Relaxed structures: TiRuSi

A uniaxial stress strained TiRuSi along [010]. Positive strain is tensile. The atoms and the rest of the lattice relaxed, so that the only stress is the imposed one.

TiRuSi (Pnma), relaxed in r2SCAN:
{"group": "Pnma", "cell": {"a": 6.121, "b": 3.977, "c": 7.109}, "sites": [["Ru", "4c", 0.163, 0.25, 0.4444], ["Si", "4c", 0.2225, 0.75, 0.6204], ["Ti", "4c", 0.0084, 0.25, 0.8077]]}

TiRuSi (Pnma), relaxed in r2SCAN+D3(BJ):
{"group": "Pnma", "cell": {"a": 6.078, "b": 3.963, "c": 7.079}, "sites": [["Ru", "4c", 0.1634, 0.25, 0.4445], ["Si", "4c", 0.2235, 0.75, 0.6201], ["Ti", "4c", 0.0089, 0.25, 0.8076]]}

TiRuSi (Pnma), relaxed in HSE06:
{"group": "Pnma", "cell": {"a": 6.105, "b": 3.986, "c": 7.04}, "sites": [["Ru", "4c", 0.1638, 0.25, 0.4467], ["Si", "4c", 0.22, 0.75, 0.6206], ["Ti", "4c", 0.0029, 0.25, 0.8067]]}

TiRuSi (Pnma), relaxed in HSE12s:
{"group": "Pnma", "cell": {"a": 6.099, "b": 3.979, "c": 7.007}, "sites": [["Ru", "4c", 0.1637, 0.25, 0.4466], ["Si", "4c", 0.2196, 0.75, 0.6199], ["Ti", "4c", 0.0023, 0.25, 0.806]]}

TiRuSi (Pnma), -2% uniaxial strain along [010], relaxed in r2SCAN:
{"group": "Pnma", "cell": {"a": 6.112, "b": 3.898, "c": 7.221}, "sites": [["Ru", "4c", 0.1645, 0.25, 0.4435], ["Si", "4c", 0.221, 0.75, 0.6244], ["Ti", "4c", 0.0165, 0.25, 0.8132]]}

TiRuSi (Pnma), -2% uniaxial strain along [010], relaxed in PBEsol:
{"group": "Pnma", "cell": {"a": 6.055, "b": 3.848, "c": 7.257}, "sites": [["Ru", "4c", 0.1642, 0.25, 0.443], ["Si", "4c", 0.2243, 0.75, 0.6262], ["Ti", "4c", 0.0229, 0.25, 0.816]]}

TiRuSi (Pnma), -2% uniaxial strain along [010], relaxed in r2SCAN+D3(BJ):
{"group": "Pnma", "cell": {"a": 6.066, "b": 3.883, "c": 7.195}, "sites": [["Ru", "4c", 0.1651, 0.25, 0.4437], ["Si", "4c", 0.222, 0.75, 0.6245], ["Ti", "4c", 0.0178, 0.25, 0.8134]]}

TiRuSi (Pnma), -2% uniaxial strain along [010], relaxed in HSE06:
{"group": "Pnma", "cell": {"a": 6.102, "b": 3.906, "c": 7.139}, "sites": [["Ru", "4c", 0.1653, 0.25, 0.4452], ["Si", "4c", 0.2182, 0.75, 0.6238], ["Ti", "4c", 0.0095, 0.25, 0.8104]]}

TiRuSi (Pnma), -2% uniaxial strain along [010], relaxed in HSE12s:
{"group": "Pnma", "cell": {"a": 6.106, "b": 3.901, "c": 7.088}, "sites": [["Ru", "4c", 0.1643, 0.25, 0.4445], ["Si", "4c", 0.2186, 0.75, 0.622], ["Ti", "4c", 0.0076, 0.25, 0.8084]]}

TiRuSi (Pnma), -1% uniaxial strain along [010], relaxed in r2SCAN:
{"group": "Pnma", "cell": {"a": 6.119, "b": 3.938, "c": 7.161}, "sites": [["Ru", "4c", 0.1636, 0.25, 0.4439], ["Si", "4c", 0.2218, 0.75, 0.6222], ["Ti", "4c", 0.0119, 0.25, 0.81]]}

TiRuSi (Pnma), -1% uniaxial strain along [010], relaxed in PBEsol:
{"group": "Pnma", "cell": {"a": 6.038, "b": 3.887, "c": 7.222}, "sites": [["Ru", "4c", 0.1646, 0.25, 0.4442], ["Si", "4c", 0.2244, 0.75, 0.6257], ["Ti", "4c", 0.0205, 0.25, 0.8149]]}

TiRuSi (Pnma), -1% uniaxial strain along [010], relaxed in r2SCAN+D3(BJ):
{"group": "Pnma", "cell": {"a": 6.074, "b": 3.922, "c": 7.133}, "sites": [["Ru", "4c", 0.1641, 0.25, 0.444], ["Si", "4c", 0.2228, 0.75, 0.6221], ["Ti", "4c", 0.0129, 0.25, 0.8101]]}

TiRuSi (Pnma), -1% uniaxial strain along [010], relaxed in HSE06:
{"group": "Pnma", "cell": {"a": 6.106, "b": 3.945, "c": 7.086}, "sites": [["Ru", "4c", 0.1643, 0.25, 0.4458], ["Si", "4c", 0.2193, 0.75, 0.622], ["Ti", "4c", 0.006, 0.25, 0.8083]]}

TiRuSi (Pnma), -1% uniaxial strain along [010], relaxed in HSE12s:
{"group": "Pnma", "cell": {"a": 6.102, "b": 3.941, "c": 7.045}, "sites": [["Ru", "4c", 0.164, 0.25, 0.4457], ["Si", "4c", 0.2191, 0.75, 0.621], ["Ti", "4c", 0.0047, 0.25, 0.8072]]}

TiRuSi (Pnma), +1% uniaxial strain along [010], relaxed in r2SCAN:
{"group": "Pnma", "cell": {"a": 6.121, "b": 4.018, "c": 7.061}, "sites": [["Ru", "4c", 0.1626, 0.25, 0.4452], ["Si", "4c", 0.2231, 0.75, 0.6188], ["Ti", "4c", 0.0051, 0.25, 0.806]]}

TiRuSi (Pnma), +1% uniaxial strain along [010], relaxed in PBEsol:
{"group": "Pnma", "cell": {"a": 6.033, "b": 3.966, "c": 7.123}, "sites": [["Ru", "4c", 0.1638, 0.25, 0.4459], ["Si", "4c", 0.2253, 0.75, 0.6226], ["Ti", "4c", 0.0131, 0.25, 0.8107]]}

TiRuSi (Pnma), +1% uniaxial strain along [010], relaxed in r2SCAN+D3(BJ):
{"group": "Pnma", "cell": {"a": 6.077, "b": 4.002, "c": 7.035}, "sites": [["Ru", "4c", 0.163, 0.25, 0.4451], ["Si", "4c", 0.2241, 0.75, 0.6185], ["Ti", "4c", 0.006, 0.25, 0.8059]]}

TiRuSi (Pnma), +1% uniaxial strain along [010], relaxed in HSE06:
{"group": "Pnma", "cell": {"a": 6.104, "b": 4.025, "c": 6.999}, "sites": [["Ru", "4c", 0.1633, 0.25, 0.4474], ["Si", "4c", 0.2208, 0.75, 0.6192], ["Ti", "4c", 0.0004, 0.25, 0.8053]]}

TiRuSi (Pnma), +1% uniaxial strain along [010], relaxed in HSE12s:
{"group": "Pnma", "cell": {"a": 6.097, "b": 4.021, "c": 6.966}, "sites": [["Ru", "4c", 0.1632, 0.25, 0.4474], ["Si", "4c", 0.2204, 0.75, 0.6186], ["Ti", "4c", 0, 0.75, 0.1952]]}

TiRuSi (Pnma), +2% uniaxial strain along [010], relaxed in r2SCAN:
{"group": "Pnma", "cell": {"a": 6.119, "b": 4.057, "c": 7.019}, "sites": [["Ru", "4c", 0.1622, 0.25, 0.4459], ["Si", "4c", 0.2236, 0.75, 0.6174], ["Ti", "4c", 0.0022, 0.25, 0.8047]]}

TiRuSi (Pnma), +2% uniaxial strain along [010], relaxed in PBEsol:
{"group": "Pnma", "cell": {"a": 6.042, "b": 4.005, "c": 7.064}, "sites": [["Ru", "4c", 0.1629, 0.25, 0.446], ["Si", "4c", 0.2264, 0.75, 0.6199], ["Ti", "4c", 0.0087, 0.25, 0.8075]]}

TiRuSi (Pnma), +2% uniaxial strain along [010], relaxed in r2SCAN+D3(BJ):
{"group": "Pnma", "cell": {"a": 6.075, "b": 4.041, "c": 6.993}, "sites": [["Ru", "4c", 0.1626, 0.25, 0.4457], ["Si", "4c", 0.2247, 0.75, 0.617], ["Ti", "4c", 0.0033, 0.25, 0.8045]]}

TiRuSi (Pnma), +2% uniaxial strain along [010], relaxed in HSE06:
{"group": "Pnma", "cell": {"a": 6.1, "b": 4.065, "c": 6.964}, "sites": [["Ru", "4c", 0.1628, 0.25, 0.4482], ["Si", "4c", 0.2216, 0.75, 0.618], ["Ti", "4c", 0.0018, 0.75, 0.1959]]}

TiRuSi (Pnma), +2% uniaxial strain along [010], relaxed in HSE12s:
{"group": "Pnma", "cell": {"a": 6.093, "b": 4.061, "c": 6.931}, "sites": [["Ru", "4c", 0.1629, 0.25, 0.4481], ["Si", "4c", 0.2211, 0.75, 0.6174], ["Ti", "4c", 0.0022, 0.75, 0.1963]]}

TiRuSi (Pnma), +2% uniaxial strain along [010], other dimensions held, relaxed in r2SCAN:
{"group": "Pnma", "cell": {"a": 6.121, "b": 4.057, "c": 7.109}, "sites": [["Ru", "4c", 0.163, 0.25, 0.4461], ["Si", "4c", 0.2228, 0.75, 0.6188], ["Ti", "4c", 0.0046, 0.25, 0.8055]]}

TiRuSi (Pnma), +2% uniaxial strain along [010], other dimensions held, relaxed in PBEsol:
{"group": "Pnma", "cell": {"a": 6.029, "b": 4.005, "c": 7.18}, "sites": [["Ru", "4c", 0.1647, 0.25, 0.4471], ["Si", "4c", 0.2247, 0.75, 0.6232], ["Ti", "4c", 0.0134, 0.25, 0.8109]]}

TiRuSi (Pnma), +2% uniaxial strain along [010], other dimensions held, relaxed in r2SCAN+D3(BJ):
{"group": "Pnma", "cell": {"a": 6.076, "b": 4.041, "c": 7.082}, "sites": [["Ru", "4c", 0.1635, 0.25, 0.446], ["Si", "4c", 0.224, 0.75, 0.6185], ["Ti", "4c", 0.0056, 0.25, 0.8053]]}

TiRuSi (Pnma), +2% uniaxial strain along [010], other dimensions held, relaxed in HSE06:
{"group": "Pnma", "cell": {"a": 6.106, "b": 4.065, "c": 7.041}, "sites": [["Ru", "4c", 0.1635, 0.25, 0.4483], ["Si", "4c", 0.2207, 0.75, 0.6192], ["Ti", "4c", 0.0003, 0.75, 0.1953]]}

TiRuSi (Pnma), +2% uniaxial strain along [010], other dimensions held, relaxed in HSE12s:
{"group": "Pnma", "cell": {"a": 6.098, "b": 4.061, "c": 7.007}, "sites": [["Ru", "4c", 0.1635, 0.25, 0.4482], ["Si", "4c", 0.2203, 0.75, 0.6184], ["Ti", "4c", 0.0007, 0.75, 0.1959]]}
